Relaxed structures: SbGaS2Te

In SbGaS2Te, one Te atom in 6 was replaced by Se, I or Bi. All runs used one cell of 30 atoms, in which the atoms and the lattice relaxed.

Se substituting for Te in SbGaS2Te (Cc), 1 in 6, relaxed in PBEsol:
30
Lattice="-6.5781 0.0461 -5.7095 0.055 -9.061 0.005 -4.8504 4.5532 9.8502" pbc="T T T"
Ga -6.767 0.147 -4.865
S -5.934 -6.876 -4.266
Te -5.687 -1.527 -3.215
Ga -3.526 -4.641 -2.09
Sb -5.771 -7.51 -1.887
S -5.841 -4.836 -1.897
S -2.774 -6.719 -1.576
Se -8.397 1.479 -0.999
Te -2.437 -2.982 -0.425
Ga -6.18 -4.352 0.298
Sb -8.422 -1.482 0.342
S -8.5 -4.121 0.437
Sb -2.406 -6.048 0.775
S -5.403 -2.295 0.825
S -2.503 0.334 0.949
Te -5.087 -6.048 1.918
Ga -8.872 -4.568 2.642
Sb -5.101 -2.916 3.199
Ga -2.847 -0.052 3.163
S -8.114 2.449 3.166
S -5.173 -0.27 3.29
S -2.107 -2.136 3.678
Te -7.813 -2.899 4.302
Ga -5.609 0.158 5.486
Sb -7.825 3.074 5.542
S -7.93 0.403 5.583
S -4.786 2.186 6.035
Te -4.582 -1.573 7.109
Sb -4.55 1.533 8.392
S -4.602 -4.862 8.502

I substituting for Te in SbGaS2Te (Cc), 1 in 6, spin-polarized, relaxed in PBEsol:
30
Lattice="-6.853 -0.056 -5.8429 -0.1063 -9.0694 0.0467 -4.7565 4.4313 9.825" pbc="T T T"
Ga -7.04 0.17 -5.019
S -6.463 -6.756 -4.677
Te -5.888 -1.503 -3.413
Sb -5.555 -7.341 -2.422
S -5.897 -4.776 -2.01
Ga -3.576 -4.576 -1.988
S -2.94 -6.664 -1.329
I -8.675 1.265 -1.056
Te -2.514 -3 -0.234
Ga -6.388 -4.51 0.205
Sb -8.803 -1.865 0.225
S -8.749 -4.44 0.283
S -5.716 -2.425 0.795
Sb -2.508 -5.974 1.035
S -2.504 0.372 1.014
Te -5.339 -6.071 1.969
Ga -9.206 -4.867 2.497
S -8.373 2.117 2.946
Sb -5.374 -3.15 3.123
Ga -3.006 -0.291 3.119
S -5.294 -0.36 3.27
S -2.196 -2.318 3.662
Te -8.126 -3.136 4.098
Sb -7.988 2.811 5.285
Ga -5.643 0.013 5.484
S -7.979 0.162 5.604
S -5.013 2.082 6.131
Te -4.662 -1.732 7.124
S -4.675 -4.985 8.51
Sb -4.562 1.433 8.451

Bi substituting for Te in SbGaS2Te (Cc), 1 in 6, relaxed in PBEsol:
30
Lattice="-6.8133 0.0432 -5.9005 0.0036 -8.9055 0.0698 -4.722 4.3818 9.8387" pbc="T T T"
Ga -7.013 0.202 -5.079
S -6.269 -6.639 -4.495
Te -5.924 -1.53 -3.484
Sb -5.818 -7.334 -2.151
Ga -3.52 -4.523 -2.056
S -5.834 -4.713 -1.997
S -2.755 -6.566 -1.443
Bi -8.466 1.473 -0.602
Te -2.533 -2.806 -0.407
Sb -8.68 -1.588 0.125
S -8.618 -4.407 0.158
Ga -6.276 -4.354 0.197
S -5.603 -2.269 0.747
Sb -2.446 -5.879 0.898
S -2.507 0.388 1.017
Te -5.209 -6.01 1.861
Ga -9.018 -4.705 2.412
S -8.277 2.155 2.969
Sb -5.21 -2.931 3.087
S -5.212 -0.287 3.254
Ga -2.878 0.04 3.267
S -2.137 -2.114 3.628
Te -7.989 -2.958 4.028
Sb -7.943 2.919 5.298
Ga -5.587 0.059 5.461
S -7.892 0.248 5.568
S -4.747 2.077 6.045
Te -4.557 -1.673 7.089
Sb -4.529 1.42 8.425
S -4.528 -4.848 8.531
